Relaxed structures: Bi4N3F3

In Bi4N3F3, every Bi atom was replaced by As or Sb. Each began in the structure of Bi4N3F3, and the atoms and the lattice relaxed within its symmetry.

Bi4N3F3 (C2/m), unstable to distortion according to a learned potential, relaxed in PBEsol (GPAW):
{"group": "C2/m", "cell": {"a": 12.469, "b": 3.64, "c": 9.074, "beta": 125.94}, "sites": [["Bi", "4i", 0.0512, 0, 0.8695], ["Bi", "4i", 0.2358, 0, 0.6568], ["F", "2c", 0, 0, 0.5], ["F", "4i", 0.1686, 0.5, 0.8242], ["N", "2b", 0, 0.5, 0], ["N", "4i", 0.1583, 0, 0.3593]]}
